Relaxed structures: HfZrO4

One point defect at a time was put into HfZrO4: O vacancy (site 2 of 4); O vacancy (site 4 of 4); Hf vacancy. The perfect cell has 24 atoms. Its lattice was held, and the atoms relaxed.

A neutral O vacancy (site 2 of 4) in HfZrO4 (P21/m), 24-atom cell, relaxed in PBEsol (VASP):
23
Lattice="-5.1534 3.5703 0.0003 5.1534 3.5703 -0.0003 0.0003 3.5703 -7.1373" pbc="T T T"
O 0.224 4.463 -6.305
O -2.34 8.033 -6.349
Hf -1.274 6.244 -6.249
Hf 3.879 6.253 -6.249
O 0.219 8.033 -6.201
O 2.806 8.033 -6.199
O -0.25 2.694 -4.48
Zr 1.262 4.463 -4.483
O -0.25 6.232 -4.48
O 2.347 6.218 -4.403
O -2.807 6.278 -4.403
Zr 1.31 8.033 -4.427
Zr -1.309 2.61 -2.676
O -2.327 4.463 -2.653
O 0.401 4.463 -2.667
Zr -1.309 6.316 -2.676
O 0.191 8.033 -2.653
O -2.831 2.628 -0.969
O 2.322 2.728 -0.969
O -0.248 2.712 -0.871
Hf -3.818 4.463 -0.913
O -0.248 6.214 -0.871
Hf 1.242 4.463 -0.842

A neutral O vacancy (site 4 of 4) in HfZrO4 (P21/m), 24-atom cell, relaxed in PBEsol (VASP):
23
Lattice="-5.1534 3.5703 0.0003 5.1534 3.5703 -0.0003 0.0003 3.5703 -7.1373" pbc="T T T"
O 0.254 4.634 -6.294
Hf -1.229 6.248 -6.31
O 0.254 7.862 -6.294
O -2.322 8.016 -6.265
O 2.831 8.05 -6.265
Hf 3.78 6.248 -6.242
O -0.256 2.678 -4.559
Zr 1.272 4.46 -4.469
O 2.3 6.248 -4.549
Zr 1.272 8.036 -4.469
O -2.838 6.248 -4.434
O -0.271 6.248 -4.39
O -2.342 4.452 -2.663
O 2.811 4.474 -2.663
Zr -1.343 6.248 -2.667
Zr -1.222 2.678 -2.585
O 0.254 4.337 -2.63
O 0.254 8.159 -2.63
O -2.73 2.678 -0.881
O 2.25 2.678 -0.873
Hf -3.841 4.434 -0.887
Hf 1.313 4.492 -0.887
O -0.207 6.248 -0.859

A neutral Hf vacancy in HfZrO4 (P21/m), 24-atom cell, spin-polarized, relaxed in PBEsol (VASP):
23
Lattice="-5.1534 3.5703 0.0003 5.1534 3.5703 -0.0003 0.0003 3.5703 -7.1373" pbc="T T T"
O 0.276 4.463 -6.256
Hf -1.236 6.221 -6.338
Hf 3.917 6.275 -6.338
O 0.07 8.033 -6.162
O -2.308 8.033 -6.143
O 2.862 8.033 -6.138
O -0.224 2.731 -4.466
O -2.786 6.246 -4.456
O -0.224 6.195 -4.466
O 2.368 6.25 -4.456
Zr 1.32 8.033 -4.531
Zr 1.294 4.463 -4.402
O -0.003 4.463 -2.765
O 0.131 8.033 -2.764
O -2.494 4.463 -2.682
O 2.718 4.463 -2.713
Zr -1.336 2.648 -2.614
Zr -1.336 6.278 -2.614
Hf -3.935 4.463 -1.001
O -0.149 2.541 -0.923
O -0.149 6.385 -0.923
O 2.543 2.51 -0.807
O -2.61 2.846 -0.807
